Relaxed structures: CaS

In CaS, a fraction x of the Ca atoms was replaced by Mg. Every composition used one cell of 8 atoms with 4 of these sites, and the atoms and the lattice relaxed.

CaS (Fm-3m), relaxed in PBEsol+D3(BJ) (SIESTA):
{"group": "Fm-3m", "cell": {"a": 5.578}, "sites": [["Ca", "4a", 0, 0, 0], ["S", "4b", 0, 0, 0.5]]}

Ca3MgS4 (Pm-3m), relaxed in PBEsol (VASP):
{"group": "Pm-3m", "cell": {"a": 5.545}, "sites": [["Ca", "3c", 0, 0.5, 0.5], ["Mg", "1a", 0, 0, 0], ["S", "1b", 0.5, 0.5, 0.5], ["S", "3d", 0, 0, 0.5]]}

Ca3MgS4 (Pm-3m), relaxed in PBE (GPAW):
{"group": "Pm-3m", "cell": {"a": 5.619}, "sites": [["Ca", "3c", 0, 0.5, 0.5], ["Mg", "1a", 0, 0, 0], ["S", "1b", 0.5, 0.5, 0.5], ["S", "3d", 0, 0, 0.5]]}

CaMgS2 (P4/mmm), relaxed in PBEsol (VASP):
{"group": "P4/mmm", "cell": {"a": 3.845, "c": 5.44}, "sites": [["Ca", "1d", 0.5, 0.5, 0.5], ["Mg", "1a", 0, 0, 0], ["S", "1b", 0, 0, 0.5], ["S", "1c", 0.5, 0.5, 0]]}

CaMgS2 (P4/mmm), relaxed in PBE (GPAW):
{"group": "P4/mmm", "cell": {"a": 3.893, "c": 5.506}, "sites": [["Ca", "1d", 0.5, 0.5, 0.5], ["Mg", "1a", 0, 0, 0], ["S", "1b", 0, 0, 0.5], ["S", "1c", 0.5, 0.5, 0]]}

CaMgS2 (P4/mmm), relaxed in PBEsol+D3(BJ) (SIESTA):
{"group": "P4/mmm", "cell": {"a": 3.81, "c": 5.387}, "sites": [["Ca", "1d", 0.5, 0.5, 0.5], ["Mg", "1a", 0, 0, 0], ["S", "1b", 0, 0, 0.5], ["S", "1c", 0.5, 0.5, 0]]}

CaMg3S4 (Pm-3m), relaxed in PBEsol (VASP):
{"group": "Pm-3m", "cell": {"a": 5.318}, "sites": [["Ca", "1b", 0.5, 0.5, 0.5], ["Mg", "3d", 0, 0, 0.5], ["S", "1a", 0, 0, 0], ["S", "3c", 0, 0.5, 0.5]]}

CaMg3S4 (Pm-3m), relaxed in PBE (GPAW):
{"group": "Pm-3m", "cell": {"a": 5.376}, "sites": [["Ca", "1b", 0.5, 0.5, 0.5], ["Mg", "3d", 0, 0, 0.5], ["S", "1a", 0, 0, 0], ["S", "3c", 0, 0.5, 0.5]]}

MgS (Fm-3m), relaxed in PBEsol+D3(BJ) (SIESTA):
{"group": "Fm-3m", "cell": {"a": 5.152}, "sites": [["Mg", "4a", 0, 0, 0], ["S", "4b", 0, 0, 0.5]]}
